Relaxed structures: Ti2Pd2Ag

The outermost plane of Pd on both faces of a (100) film of Ti2Pd2Ag was replaced by Ni, Cu or Au. The film has 20 atoms in its cell. They relaxed, at the in-plane lattice that an earlier step gave it.

A (100) film of Ti2Pd2Ag, about 15 Å thick (on the ordered crystal's own axes), relaxed in PBEsol:
20
Lattice="7.4236 0 0 0 2.8878 0 0 0 26.6099" pbc="T T F"
Ti 5.065 0 6.737
Pd 2.767 1.444 6.657
Ag 7.371 1.444 7.808
Ti 2.358 0 8.791
Pd 4.586 1.444 8.79
Ti 6.24 0 10.18
Pd 1.032 1.444 10.479
Ag 3.707 1.444 11.493
Pd 6.461 1.444 12.393
Ti 1.242 0 12.715
Ti 4.954 0 13.895
Pd 2.749 1.444 14.217
Ag 7.419 1.444 15.117
Pd 4.744 1.444 16.131
Ti 2.528 0 16.43
Ti 6.07 0 17.819
Pd 0.875 1.444 17.82
Ag 3.66 1.444 18.802
Ti 1.353 0 19.873
Pd 6.479 1.444 19.953

A (100) film of Ti2Pd2Ag, about 15 Å thick (on the ordered crystal's own axes), relaxed in r2SCAN:
20
Lattice="7.4236 0 0 0 2.8878 0 0 0 26.6099" pbc="T T F"
Ti 5.043 0 6.637
Pd 2.734 1.444 6.56
Ag 7.372 1.444 7.716
Ti 2.363 0 8.72
Pd 4.595 1.444 8.723
Ti 6.252 0 10.137
Pd 1.048 1.444 10.435
Ag 3.719 1.444 11.47
Pd 6.459 1.444 12.378
Ti 1.246 0 12.697
Ti 4.958 0 13.912
Pd 2.747 1.444 14.232
Ag 0.007 1.444 15.14
Pd 4.759 1.444 16.175
Ti 2.54 0 16.473
Ti 6.075 0 17.89
Pd 0.884 1.444 17.886
Ag 3.66 1.444 18.894
Ti 1.331 0 19.973
Pd 6.446 1.444 20.049

A (100) film of Ti2Pd2Ag, about 15 Å thick (on the ordered crystal's own axes), with Ni for the outermost Pd, spin-polarized, relaxed in PBEsol:
20
Lattice="7.4236 0 0 0 2.8878 0 0 0 26.2945" pbc="T T F"
Ti 4.889 0 6.564
Ni 2.816 1.444 6.68
Ag 7.366 1.444 7.636
Ti 2.363 0 8.589
Pd 4.6 1.444 8.647
Ti 6.273 0 10.02
Pd 1.057 1.444 10.314
Ag 3.727 1.444 11.344
Pd 6.481 1.444 12.232
Ti 1.259 0 12.557
Ti 4.97 0 13.738
Pd 2.769 1.444 14.062
Ag 0.015 1.444 14.951
Pd 4.769 1.444 15.981
Ti 2.561 0 16.274
Pd 0.888 1.444 17.647
Ti 6.075 0 17.706
Ag 3.654 1.444 18.659
Ni 6.528 1.444 19.614
Ti 1.177 0 19.73

A (100) film of Ti2Pd2Ag, about 15 Å thick (on the ordered crystal's own axes), with Ni for the outermost Pd, spin-polarized, relaxed in r2SCAN (doubtful):
20
Lattice="7.4236 0 0 0 2.8878 0 0 0 26.2945" pbc="T T F"
Ti 4.828 0 6.366
Ni 2.62 1.444 6.677
Ag 7.395 1.444 7.557
Pd 4.669 1.444 8.521
Ti 2.438 0 8.565
Ti 6.27 0 9.997
Pd 1.077 1.444 10.267
Ag 3.76 1.444 11.283
Pd 6.494 1.444 12.234
Ti 1.278 0 12.531
Ti 4.99 0 13.764
Pd 2.782 1.444 14.061
Ag 0.048 1.444 15.012
Pd 4.788 1.444 16.028
Ti 2.559 0 16.298
Ti 6.15 0 17.73
Pd 0.957 1.444 17.774
Ag 3.684 1.444 18.738
Ni 6.332 1.444 19.618
Ti 1.116 0 19.928

A (100) film of Ti2Pd2Ag, about 15 Å thick (on the ordered crystal's own axes), with Cu for the outermost Pd, spin-polarized, relaxed in PBEsol:
20
Lattice="7.4236 0 0 0 2.8878 0 0 0 26.2945" pbc="T T F"
Ti 5.072 0 6.547
Cu 2.762 1.444 6.564
Ag 7.412 1.444 7.671
Pd 4.586 1.444 8.577
Ti 2.372 0 8.668
Ti 6.223 0 10.025
Pd 1.017 1.444 10.334
Ag 3.708 1.444 11.313
Pd 6.448 1.444 12.244
Ti 1.23 0 12.552
Ti 4.942 0 13.743
Pd 2.736 1.444 14.05
Ag 7.42 1.444 14.981
Pd 4.728 1.444 15.96
Ti 2.511 0 16.27
Ti 6.084 0 17.626
Pd 0.874 1.444 17.717
Ag 3.701 1.444 18.623
Ti 1.36 0 19.747
Cu 6.474 1.444 19.73

A (100) film of Ti2Pd2Ag, about 15 Å thick (on the ordered crystal's own axes), with Cu for the outermost Pd, spin-polarized, relaxed in r2SCAN (doubtful):
20
Lattice="7.4236 0 0 0 2.8878 0 0 0 26.2945" pbc="T T F"
Ti 5.06 0 6.327
Cu 2.671 1.444 6.525
Ag 0.027 1.444 7.579
Pd 4.638 1.444 8.436
Ti 2.427 0 8.657
Ti 6.205 0 9.979
Pd 1.015 1.444 10.29
Ag 3.712 1.444 11.255
Pd 6.434 1.444 12.232
Ti 1.216 0 12.535
Ti 4.928 0 13.76
Pd 2.723 1.444 14.063
Ag 0 1.444 15.039
Pd 4.727 1.444 16.004
Ti 2.493 0 16.316
Ti 6.139 0 17.637
Pd 0.926 1.444 17.859
Ag 3.739 1.444 18.715
Cu 6.382 1.444 19.769
Ti 1.348 0 19.968

A (100) film of Ti2Pd2Ag, about 15 Å thick (on the ordered crystal's own axes), with Au for the outermost Pd, spin-polarized, relaxed in PBEsol:
20
Lattice="7.4236 0 0 0 2.8878 0 0 0 26.2945" pbc="T T F"
Au 2.732 1.444 6.382
Ti 5.128 0 6.523
Ag 7.388 1.444 7.678
Pd 4.6 1.444 8.583
Ti 2.366 0 8.675
Ti 6.22 0 10.023
Pd 1.016 1.444 10.339
Ag 3.705 1.444 11.312
Pd 6.445 1.444 12.244
Ti 1.23 0 12.552
Ti 4.941 0 13.743
Pd 2.734 1.444 14.051
Ag 7.416 1.444 14.983
Pd 4.727 1.444 15.956
Ti 2.508 0 16.271
Ti 6.078 0 17.619
Pd 0.888 1.444 17.712
Ag 3.677 1.444 18.617
Ti 1.416 0 19.771
Au 6.444 1.444 19.912

A (100) film of Ti2Pd2Ag, about 15 Å thick (on the ordered crystal's own axes), with Au for the outermost Pd, spin-polarized, relaxed in r2SCAN (doubtful):
20
Lattice="7.4236 0 0 0 2.8878 0 0 0 26.2945" pbc="T T F"
Ti 5.111 0 6.301
Au 2.658 1.444 6.316
Ag 7.402 1.444 7.599
Pd 4.652 1.444 8.455
Ti 2.418 0 8.638
Ti 6.209 0 9.984
Pd 1.018 1.444 10.295
Ag 3.709 1.444 11.256
Pd 6.435 1.444 12.237
Ti 1.217 0 12.536
Ti 4.929 0 13.758
Pd 2.723 1.444 14.058
Ag 7.421 1.444 15.038
Pd 4.73 1.444 16
Ti 2.497 0 16.311
Ti 6.13 0 17.657
Pd 0.94 1.444 17.84
Ag 3.69 1.444 18.696
Ti 1.4 0 19.994
Au 6.37 1.444 19.979
